Cubic Y4P3N from first principles

This crystal was built from YN (Fm-3m) by replacing 75% of the N by P in an ordered pattern.

How was it computed?
VASP relaxed the cell in PBE, with PBE PAW potentials (N, P, Y_sv), a 520 eV cutoff, Gaussian smearing of 0.02 eV. A copy was also relaxed with the machine-learned potential PET-OMat-S.

Computing times, on virtual CPUs of a shared server
Method | k-points | One run
PBE (VASP) | 5×5×5 | 50 s on 1 CPU
PET-OMat-S | n/a | under 1 s on 1 CPU
One run is the wall time to compute the 8-atom cell from scratch, at fixed geometry with those k-points, plus any analysis of its bands, orbitals and charges, which differs between methods.

A machine-learned potential finds that this structure, once disturbed, distorts and gains at least 81 meV per atom. The formation energy's elemental references include orthorhombic P.

What does the calculation predict?
Property | Method and value
Formation energy (eV/atom) | PBE gives −1.464, PET-OMat-S gives −1.477
Volume per atom (Å³) | PBE gives 20.94, PET-OMat-S gives 21.00
Bulk modulus (GPa) | PBE gives 93, PET-OMat-S gives 90
Shear modulus (GPa) | PBE gives 67, PET-OMat-S gives 61
Debye temperature from elasticity (K) | PBE gives 455, PET-OMat-S gives 436

It has no band gap in PBE.

What is known of its stability?
At 0 K, PBE finds it unstable, with imaginary vibration at the zone centre (down to 189i cm⁻¹).

Where are the atoms?
data_Y4P3N
_symmetry_space_group_name_H-M 'Pm-3m'
_symmetry_Int_Tables_number 221
_cell_length_a 5.513
_cell_length_b 5.513
_cell_length_c 5.513
_cell_angle_alpha 90
_cell_angle_beta 90
_cell_angle_gamma 90
loop_
_atom_site_label
_atom_site_fract_x
_atom_site_fract_y
_atom_site_fract_z
P1 0 0.5 0.5
N1 0 0 0
Y1 0 0 0.5
Y2 0.5 0.5 0.5